Relaxed structures: YScInN3

In YScInN3, every In atom was replaced by Al or Ga. Each began in the structure of YScInN3, and the atoms and the lattice relaxed within its symmetry.

YScGaN3 (Cm), relaxed in PBEsol (VASP):
{"group": "Cm", "cell": {"a": 14.181, "b": 3.225, "c": 6.407, "beta": 104.02}, "sites": [["Ga", "2a", 0.1513, 0.5, 0.8187], ["Ga", "2a", 0.4992, 0.5, 0.9801], ["N", "2a", 0.0003, 0.5, 0.2779], ["N", "2a", 0.0039, 0.5, 0.764], ["N", "2a", 0.1582, 0, 0.0577], ["N", "2a", 0.1685, 0, 0.6075], ["N", "2a", 0.3365, 0.5, 0.4291], ["N", "2a", 0.3512, 0.5, 0.9094], ["Sc", "2a", 0.3362, 0, 0.6687], ["Sc", "2a", 0.4982, 0.5, 0.5047], ["Y", "2a", 0.1615, 0.5, 0.3295], ["Y", "2a", 0.3348, 0, 0.1528]]}

YScGaN3 (Cm), held on the lattice of YScInN3, relaxed in PBEsol (VASP):
{"group": "Cm", "cell": {"a": 14.439, "b": 3.315, "c": 6.56, "beta": 103.79}, "sites": [["Ga", "2a", 0.1493, 0.5, 0.8143], ["Ga", "2a", 0.4993, 0.5, 0.9591], ["N", "2a", 0.0007, 0.5, 0.2986], ["N", "2a", 0.0051, 0.5, 0.7666], ["N", "2a", 0.1563, 0, 0.059], ["N", "2a", 0.1695, 0, 0.6102], ["N", "2a", 0.3351, 0.5, 0.4301], ["N", "2a", 0.3557, 0.5, 0.9132], ["Sc", "2a", 0.3329, 0, 0.6665], ["Sc", "2a", 0.4976, 0.5, 0.5021], ["Y", "2a", 0.1591, 0.5, 0.3239], ["Y", "2a", 0.3394, 0, 0.1564]]}
